Relaxed structures: ScPtIn2

Films of ScPtIn2 with (100) faces were cut to different thicknesses. Each has the bulk's composition, and bare surfaces. Indices refer to the conventional cell of the ordered crystal (I4/mmm). On the tetragonal axes of the simpler crystal in which Sc and In aren't told apart, (100) is of the type {110}. The in-plane lattice was held at the bulk's, and all atoms relaxed.

ScPtIn2 (I4/mmm), relaxed in PBEsol:
{"group": "I4/mmm", "cell": {"a": 4.478, "c": 15.841}, "sites": [["In", "4c", 0, 0.5, 0], ["In", "4e", 0, 0, 0.355], ["Pt", "4d", 0, 0.5, 0.25], ["Sc", "4e", 0, 0, 0.141]]}

The (100) surface of ScPtIn2 (I4/mmm), 4.5 Å film, relaxed in r2SCAN:
16
Lattice="15.8975 0 0 0 4.5259 0 0 0 15.2389" pbc="T T F"
In 2.473 2.263 6.14
In 13.425 2.263 6.14
In 0 0 6.304
Pt 4.159 0 6.56
Pt 11.739 0 6.56
In 7.949 0 6.795
Sc 5.648 2.263 6.859
Sc 10.249 2.263 6.859
Sc 2.301 0 8.38
Sc 13.597 0 8.38
In 0 2.263 8.444
Pt 3.79 2.263 8.679
Pt 12.108 2.263 8.679
In 7.949 2.263 8.935
In 5.476 0 9.098
In 10.421 0 9.098

The (100) surface of ScPtIn2 (I4/mmm), 4.5 Å film, relaxed in PBEsol:
16
Lattice="15.8409 0 0 0 4.4779 0 0 0 15.2389" pbc="T T F"
In 2.433 2.239 6.163
In 13.408 2.239 6.163
In 0 0 6.315
Pt 4.12 0 6.582
Pt 11.721 0 6.582
In 7.92 0 6.764
Sc 5.632 2.239 6.831
Sc 10.209 2.239 6.831
Sc 2.288 0 8.408
Sc 13.553 0 8.408
In 0 2.239 8.475
Pt 3.801 2.239 8.656
Pt 12.04 2.239 8.656
In 7.92 2.239 8.924
In 5.488 0 9.076
In 10.353 0 9.076

The (100) surface of ScPtIn2 (I4/mmm), 6.7 Å film, relaxed in r2SCAN:
24
Lattice="15.8975 0 0 0 4.5259 0 0 0 17.4778" pbc="T T F"
In 7.949 0 6.27
In 2.378 2.263 6.259
In 13.519 2.263 6.259
In 0 0 6.37
Sc 5.564 2.263 6.55
Sc 10.333 2.263 6.55
Pt 3.983 0 6.703
Pt 11.915 0 6.703
Sc 2.251 0 8.739
In 5.804 0 8.739
In 10.094 0 8.739
Sc 13.646 0 8.739
In 0 2.263 8.739
Pt 3.892 2.263 8.739
In 7.949 2.263 8.739
Pt 12.005 2.263 8.739
Pt 3.983 0 10.775
Pt 11.915 0 10.775
Sc 5.564 2.263 10.928
Sc 10.333 2.263 10.928
In 0 0 11.108
In 7.949 0 11.208
In 2.378 2.263 11.219
In 13.519 2.263 11.219

The (100) surface of ScPtIn2 (I4/mmm), 6.7 Å film, relaxed in PBEsol:
24
Lattice="15.8409 0 0 0 4.4779 0 0 0 17.4778" pbc="T T F"
In 7.92 0 6.288
In 2.355 2.239 6.29
In 13.486 2.239 6.29
In 0 0 6.389
Sc 5.55 2.239 6.565
Sc 10.291 2.239 6.565
Pt 3.968 0 6.734
Pt 11.873 0 6.734
Sc 2.224 0 8.739
In 5.811 0 8.739
In 10.03 0 8.739
Sc 13.617 0 8.739
In 0 2.239 8.739
Pt 3.894 2.239 8.739
In 7.92 2.239 8.739
Pt 11.946 2.239 8.739
Pt 3.968 0 10.744
Pt 11.873 0 10.744
Sc 5.55 2.239 10.913
Sc 10.291 2.239 10.913
In 0 0 11.088
In 7.92 0 11.19
In 2.355 2.239 11.188
In 13.486 2.239 11.188

The (100) surface of ScPtIn2 (I4/mmm), 9.0 Å film, relaxed in r2SCAN:
32
Lattice="15.8975 0 0 0 4.5259 0 0 0 19.7167" pbc="T T F"
In 0 0 6.101
In 2.48 2.263 6.273
In 13.417 2.263 6.273
In 7.949 0 6.372
Sc 5.617 2.263 6.593
Sc 10.28 2.263 6.593
Pt 4.025 0 6.756
Pt 11.872 0 6.756
In 0 2.263 8.424
Sc 2.217 0 8.685
Sc 13.681 0 8.685
In 7.949 2.263 8.732
In 5.796 0 8.82
In 10.101 0 8.82
Pt 3.985 2.263 8.792
Pt 11.912 2.263 8.792
Pt 3.963 0 10.924
Pt 11.934 0 10.924
In 2.152 2.263 10.896
In 13.745 2.263 10.896
In 0 0 10.984
Sc 5.732 2.263 11.032
Sc 10.165 2.263 11.032
In 7.949 0 11.293
Pt 3.923 2.263 12.961
Pt 11.974 2.263 12.961
Sc 2.331 0 13.124
Sc 13.566 0 13.124
In 0 2.263 13.345
In 5.468 0 13.444
In 10.429 0 13.444
In 7.949 2.263 13.616

The (100) surface of ScPtIn2 (I4/mmm), 9.0 Å film, relaxed in PBEsol:
32
Lattice="15.8409 0 0 0 4.4779 0 0 0 19.7167" pbc="T T F"
In 0 0 6.139
In 2.46 2.239 6.307
In 13.381 2.239 6.307
In 7.92 0 6.384
Sc 5.593 2.239 6.616
Sc 10.248 2.239 6.616
Pt 4.013 0 6.798
Pt 11.828 0 6.798
In 0 2.239 8.466
Sc 2.199 0 8.697
Sc 13.642 0 8.697
In 7.92 2.239 8.737
In 5.796 0 8.834
In 10.045 0 8.834
Pt 3.976 2.239 8.808
Pt 11.865 2.239 8.808
Pt 3.945 0 10.909
Pt 11.896 0 10.909
In 2.124 2.239 10.883
In 13.717 2.239 10.883
In 0 0 10.98
Sc 5.722 2.239 11.02
Sc 10.119 2.239 11.02
In 7.92 0 11.251
Pt 3.907 2.239 12.918
Pt 11.934 2.239 12.918
Sc 2.327 0 13.1
Sc 13.514 0 13.1
In 0 2.239 13.333
In 5.46 0 13.41
In 10.381 0 13.41
In 7.92 2.239 13.578

The (100) surface of ScPtIn2 (I4/mmm), 11.2 Å film, relaxed in r2SCAN:
40
Lattice="15.8975 0 0 0 4.5259 0 0 0 21.9556" pbc="T T F"
In 0 0 6.194
In 7.949 0 6.343
In 2.381 2.263 6.283
In 13.517 2.263 6.283
Sc 5.538 2.263 6.554
Sc 10.359 2.263 6.554
Pt 3.951 0 6.737
Pt 11.947 0 6.737
In 0 2.263 8.594
In 7.949 2.263 8.61
Sc 2.223 0 8.754
In 5.73 0 8.768
In 10.168 0 8.768
Sc 13.674 0 8.754
Pt 3.949 2.263 8.796
Pt 11.948 2.263 8.796
In 0 0 10.978
Pt 3.976 0 10.978
In 7.949 0 10.978
Pt 11.921 0 10.978
In 2.212 2.263 10.978
Sc 5.749 2.263 10.978
Sc 10.148 2.263 10.978
In 13.686 2.263 10.978
Sc 2.223 0 13.202
In 5.73 0 13.188
In 10.168 0 13.188
Sc 13.674 0 13.202
Pt 3.949 2.263 13.159
Pt 11.948 2.263 13.159
In 7.949 2.263 13.345
In 0 2.263 13.362
Pt 3.951 0 15.219
Pt 11.947 0 15.219
Sc 5.538 2.263 15.402
Sc 10.359 2.263 15.402
In 7.949 0 15.612
In 2.381 2.263 15.672
In 13.517 2.263 15.672
In 0 0 15.761

The (100) surface of ScPtIn2 (I4/mmm), 11.2 Å film, relaxed in PBEsol:
40
Lattice="15.8409 0 0 0 4.4779 0 0 0 21.9556" pbc="T T F"
In 0 0 6.243
In 2.368 2.239 6.332
In 13.472 2.239 6.332
In 7.92 0 6.374
Sc 5.518 2.239 6.591
Sc 10.322 2.239 6.591
Pt 3.938 0 6.79
Pt 11.903 0 6.79
In 0 2.239 8.616
In 7.92 2.239 8.628
Sc 2.201 0 8.776
In 5.728 0 8.795
In 10.113 0 8.795
Sc 13.64 0 8.776
Pt 3.941 2.239 8.826
Pt 11.9 2.239 8.826
In 0 0 10.978
Pt 3.956 0 10.978
In 7.92 0 10.978
Pt 11.885 0 10.978
In 2.186 2.239 10.978
Sc 5.741 2.239 10.978
Sc 10.1 2.239 10.978
In 13.655 2.239 10.978
Pt 3.941 2.239 13.129
Pt 11.9 2.239 13.129
Sc 2.201 0 13.179
In 5.728 0 13.161
In 10.113 0 13.161
Sc 13.64 0 13.179
In 0 2.239 13.339
In 7.92 2.239 13.328
Pt 3.938 0 15.165
Pt 11.903 0 15.165
Sc 5.518 2.239 15.364
Sc 10.322 2.239 15.364
In 7.92 0 15.581
In 2.368 2.239 15.624
In 13.472 2.239 15.624
In 0 0 15.713
